Relaxed structures: ScAlCO

In ScAlCO, every C atom was replaced by Si or Ge. Each began in the structure of ScAlCO, and the atoms and the lattice relaxed within its symmetry.

ScAlCO (R-3m), relaxed in LDA (Quantum ESPRESSO):
{"group": "R-3m", "cell": {"a": 3.234, "c": 29.685}, "sites": [["Al", "6c", 0, 0, 0.2613], ["C", "6c", 0, 0, 0.3812], ["O", "6c", 0, 0, 0.1997], ["Sc", "3a", 0, 0, 0], ["Sc", "3b", 0, 0, 0.5]]}

ScAlSiO (R-3m), unstable to distortion according to a learned potential, relaxed in PBEsol (VASP):
{"group": "R-3m", "cell": {"a": 3.794, "c": 30.283}, "sites": [["Al", "6c", 0, 0, 0.2488], ["O", "6c", 0, 0, 0.1905], ["Sc", "3a", 0, 0, 0], ["Sc", "3b", 0, 0, 0.5], ["Si", "6c", 0, 0, 0.3858]]}

ScAlSiO (R-3m), unstable to distortion according to a learned potential, relaxed in LDA (Quantum ESPRESSO):
{"group": "R-3m", "cell": {"a": 3.756, "c": 29.957}, "sites": [["Al", "6c", 0, 0, 0.2488], ["O", "6c", 0, 0, 0.1902], ["Sc", "3a", 0, 0, 0], ["Sc", "3b", 0, 0, 0.5], ["Si", "6c", 0, 0, 0.3856]]}

ScAlGeO (R-3m), unstable to distortion according to a learned potential, relaxed in r2SCAN (VASP):
{"group": "R-3m", "cell": {"a": 3.843, "c": 30.443}, "sites": [["Al", "6c", 0, 0, 0.248], ["Ge", "6c", 0, 0, 0.3874], ["O", "6c", 0, 0, 0.1903], ["Sc", "3a", 0, 0, 0], ["Sc", "3b", 0, 0, 0.5]]}

ScAlGeO (R-3m), unstable to distortion according to a learned potential, relaxed in PBEsol (VASP):
{"group": "R-3m", "cell": {"a": 3.821, "c": 30.363}, "sites": [["Al", "6c", 0, 0, 0.2481], ["Ge", "6c", 0, 0, 0.3863], ["O", "6c", 0, 0, 0.19], ["Sc", "3a", 0, 0, 0], ["Sc", "3b", 0, 0, 0.5]]}
